Rh2CoPtAl4 (Cmmm)

This crystal was modelled from Ru2CoPtAl4 (Cmmm; itself made from RuAl by substitution) by replacing Ru by Rh.

How was it computed?
r2SCAN: meta-GGA DFT (VASP), gave the structure
PBEsol: plane-wave DFT (VASP), relaxed for itself
MACE-MPA-0: machine-learned potential, relaxed for itself

Computing times, on virtual CPUs of a shared Intel Xeon server
Method | k-points | One run
r2SCAN (VASP) | 7×7×13 | 6 min on 16 CPUs
PBEsol (VASP) | 7×7×13 | 2.9 min on 4 CPUs
r2SCAN+rVV10 (VASP) | 7×7×13 | 12 min on 6 CPUs
MACE-MPA-0 | n/a | under 1 s on 1 CPU
One run is the wall time to compute the 8-atom cell from scratch, at fixed geometry with those k-points, plus any analysis of its bands, orbitals and charges, which differs between methods.

r2SCAN tends to overstate a metal's moments. The density of states is a broadened average over interpolated bands, and can be 20% or more from the value at the Fermi level itself. The spins were started parallel, and another order may lie lower.

Where are the atoms?
The crystal is orthorhombic (Cmmm). Its primitive cell in POSCAR format:
Rh2CoPtAl4
1.0
2.9614 -5.9198 0
2.9614 5.9198 0
0 0 2.995
Al Co Rh Pt
4 1 2 1
Direct
0.8594 0.6124 0
0.3876 0.1406 0
0.1406 0.3876 0
0.6124 0.8594 0
0.5 0.5 0.5
0.246 0.754 0.5
0.754 0.246 0.5
0 0 0.5

What does the calculation predict?
Property | Method and value
Formation energy (eV/atom) | r2SCAN gives −0.990, PBEsol gives −0.927, MACE-MPA-0 gives −0.928
Spin moment per atom (μB) | r2SCAN gives 0.16, PBEsol gives 0.03
Volume per atom (Å³) | r2SCAN gives 13.13, PBEsol gives 13.00, MACE-MPA-0 gives 13.33
Bulk modulus (GPa) | MACE-MPA-0 gives 195
Density of states at E_F (states/eV per atom) | r2SCAN gives 0.27, PBEsol gives 0.40

It has no band gap in r2SCAN.

What is known of its stability?
At 0 K, MACE-MPA-0 finds no imaginary vibration in a supercell of 16 atoms.